Relaxed structures: Nb2CrPt9

One point defect at a time was put into Nb2CrPt9: Nb vacancy; Pt vacancy (site 2 of 4). The perfect cell has 24 atoms. Its lattice was held, and the atoms relaxed.

A neutral Nb vacancy in Nb2CrPt9 (P4/mmm), 24-atom cell, spin-polarized, relaxed in r2SCAN:
{"group": "I4mm", "cell": {"a": 5.602, "c": 23.671}, "sites": [["Cr", "2a", 0, 0, 0.4949], ["Cr", "2a", 0, 0, 0.9988], ["Nb", "2a", 0, 0, 0.1693], ["Nb", "2a", 0, 0, 0.3382], ["Nb", "2a", 0, 0, 0.6649], ["Pt", "4b", 0, 0.5, 0.1673], ["Pt", "4b", 0, 0.5, 0.3326], ["Pt", "4b", 0, 0.5, 0.4995], ["Pt", "8c", 0.2478, 0.2478, 0.9144], ["Pt", "8c", 0.2494, 0.2494, 0.7507], ["Pt", "8c", 0.2498, 0.2498, 0.5846]]}

A neutral Nb vacancy in Nb2CrPt9 (P4/mmm), 24-atom cell, spin-polarized, relaxed in PBEsol:
{"group": "I4mm", "cell": {"a": 5.567, "c": 23.504}, "sites": [["Cr", "2a", 0, 0, 0.4943], ["Cr", "2a", 0, 0, 0.9987], ["Nb", "2a", 0, 0, 0.1693], ["Nb", "2a", 0, 0, 0.3374], ["Nb", "2a", 0, 0, 0.6651], ["Pt", "4b", 0, 0.5, 0.1668], ["Pt", "4b", 0, 0.5, 0.3332], ["Pt", "4b", 0, 0.5, 0.4995], ["Pt", "8c", 0.2484, 0.2484, 0.9155], ["Pt", "8c", 0.2492, 0.2492, 0.7508], ["Pt", "8c", 0.2498, 0.2498, 0.5836]]}

A neutral Pt vacancy (site 2 of 4) in Nb2CrPt9 (P4/mmm), 24-atom cell, spin-polarized, relaxed in r2SCAN:
{"group": "Fmmm", "cell": {"a": 7.923, "b": 7.923, "c": 23.671}, "sites": [["Cr", "8c", 0, 0.25, 0.25], ["Nb", "16m", 0, 0.2461, 0.4148], ["Pt", "4a", 0, 0, 0], ["Pt", "8d", 0.25, 0, 0.25], ["Pt", "8e", 0.25, 0.25, 0], ["Pt", "8i", 0, 0, 0.1635], ["Pt", "8i", 0, 0, 0.3356], ["Pt", "16j", 0.25, 0.25, 0.1642], ["Pt", "16n", 0.2427, 0, 0.4191]]}

A neutral Pt vacancy (site 2 of 4) in Nb2CrPt9 (P4/mmm), 24-atom cell, spin-polarized, relaxed in PBEsol:
{"group": "Fmmm", "cell": {"a": 7.872, "b": 7.872, "c": 23.504}, "sites": [["Cr", "8c", 0, 0.25, 0.25], ["Nb", "16m", 0, 0.2459, 0.4153], ["Pt", "4a", 0, 0, 0], ["Pt", "8d", 0.25, 0, 0.25], ["Pt", "8e", 0.25, 0.25, 0], ["Pt", "8i", 0, 0, 0.1644], ["Pt", "8i", 0, 0, 0.3349], ["Pt", "16j", 0.25, 0.25, 0.1651], ["Pt", "16n", 0.2443, 0, 0.4184]]}
